Relaxed structures: Co

In pure Co, one Co atom in 36 was replaced by Mn or Fe. All runs used one cell of 36 atoms, in which the atoms and the lattice relaxed.

Mn substituting for Co in Co (P63/mmc), 1 in 36, spin-polarized, relaxed in PBEsol:
{"group": "P-6m2", "cell": {"a": 7.376, "c": 7.957}, "sites": [["Co", "1b", 0, 0, 0.5], ["Co", "1c", "1/3", "2/3", 0], ["Co", "1d", "1/3", "2/3", 0.5], ["Co", "1e", "2/3", "1/3", 0], ["Co", "1f", "2/3", "1/3", 0.5], ["Co", "6l", 0.3352, 0.0002, 0], ["Co", "6m", 0.0001, 0.3341, 0.5], ["Co", "6n", 0.2218, 0.4436, 0.2497], ["Co", "6n", 0.2234, 0.1117, 0.2529], ["Co", "6n", 0.5556, 0.1113, 0.2501], ["Mn", "1a", 0, 0, 0]]}

Fe substituting for Co in Co (P63/mmc), 1 in 36, spin-polarized, relaxed in PBEsol:
{"group": "P-6m2", "cell": {"a": 7.378, "c": 7.949}, "sites": [["Co", "1b", 0, 0, 0.5], ["Co", "1c", "1/3", "2/3", 0], ["Co", "1d", "1/3", "2/3", 0.5], ["Co", "1e", "2/3", "1/3", 0], ["Co", "1f", "2/3", "1/3", 0.5], ["Co", "6l", 0.3344, 0, 0], ["Co", "6m", 0.0001, 0.3338, 0.5], ["Co", "6n", 0.2219, 0.4439, 0.2497], ["Co", "6n", 0.2229, 0.1115, 0.2518], ["Co", "6n", 0.5556, 0.1112, 0.25], ["Fe", "1a", 0, 0, 0]]}
